Crystal record: LaNi5In (P63/mmc)

The starting structure is Materials Project mp-1212410.

VASP relaxed the atoms and the lattice in PBE, with PBE PAW potentials (Ni_pv, In_d, La), a 520 eV cutoff, Gaussian smearing of 0.1 eV and 6×6×2 k-points along the computed cell's own vectors. The spins are collinear and spin–orbit coupling is left out, so no moment has an orbital part. An atom's moment is the part within a sphere round it, so the atoms' moments needn't add up to the cell's.

Computing times, on virtual CPUs of a shared server
Method | k-points | Work | Runs | Total CPU time
PBE (VASP) | 6×6×2 | 1 cell of 28 atoms, relaxed | 2 | 7.2 h
A total includes any relaxation, mostly from another method's geometry, and further runs for band edges, spin states, other properties or references, whose cells and meshes can differ.

The PBE formation energy is against the pure elements, each relaxed by the same method, and has no fitted corrections. In a test on known compounds, such values lay typically 0.05 eV per atom from measured enthalpies, and over 0.18 in one case of ten. It doesn't show whether the crystal is stable against other compounds.

The crystal is hexagonal (P63/mmc). Its 28-atom cell in POSCAR format:
LaNi5In
1.0
4.9455 0 0
-2.4727 4.2829 0
0 0 19.935
Ni In La
20 4 4
Direct
0.6667 0.3333 0.5482
0.3333 0.6667 0.4518
0.3333 0.6667 0.0482
0.6667 0.3333 0.9518
0 0 0.75
0 0 0.25
0.6667 0.3333 0.75
0.3333 0.6667 0.25
0.3315 0.1658 0.6479
0.6685 0.8342 0.3521
0.8342 0.1658 0.6479
0.6685 0.8342 0.1479
0.1658 0.8342 0.3521
0.3315 0.1658 0.8521
0.8342 0.6685 0.6479
0.1658 0.8342 0.1479
0.1658 0.3315 0.3521
0.8342 0.1658 0.8521
0.1658 0.3315 0.1479
0.8342 0.6685 0.8521
0.6667 0.3333 0.0852
0.3333 0.6667 0.9148
0.3333 0.6667 0.5852
0.6667 0.3333 0.4148
0.6667 0.3333 0.25
0.3333 0.6667 0.75
0 0 0.5
0 0 0

Spin moments in μB, in the same order of atoms:
PBE: 0.04 0.04 0.04 0.04 0.20 0.20 0.24 0.24 0.15 0.15 0.15 0.15 0.15 0.15 0.15 0.15 0.15 0.15 0.15 0.15 −0.01 −0.01 −0.01 −0.01 −0.03 −0.03 −0.02 −0.02

Net spin moment of the 28-atom cell: PBE gives 2.47 μB
Formation energy: PBE gives −0.294 eV/atom
Volume: PBE gives 15.08 Å³ per atom

In PBE the state given has parallel spins, and no gap or one of under 0.1 eV. Its spins started with sizes of 1.5 μB on Ni. The crystal was relaxed from a start with parallel spins. No other order was tried, so the true one is left open. The relaxation kept the symmetry of the atoms and their starting spins. Any distortions of under 0.02 Å were then averaged out.

The measured lattice constant a is 4.957 Å (Pustovoychenko et al., 2011), while PBE gives 4.945 Å. The measured lattice constant c is 19.969 Å (Pustovoychenko et al., 2011), while PBE gives 19.935 Å.